Relaxed structures: Mo

Hydrostatic pressure was applied to Mo. The atoms and the lattice relaxed at each pressure.

Mo (Im-3m), at 5 GPa, relaxed in PBE (GPAW):
{"group": "Im-3m", "cell": {"a": 3.14}, "sites": [["Mo", "2a", 0, 0, 0]]}

Mo (Im-3m), at 10 GPa, relaxed in PBE (GPAW):
{"group": "Im-3m", "cell": {"a": 3.122}, "sites": [["Mo", "2a", 0, 0, 0]]}

Mo (Im-3m), at 20 GPa, relaxed in PBE (GPAW):
{"group": "Im-3m", "cell": {"a": 3.089}, "sites": [["Mo", "2a", 0, 0, 0]]}
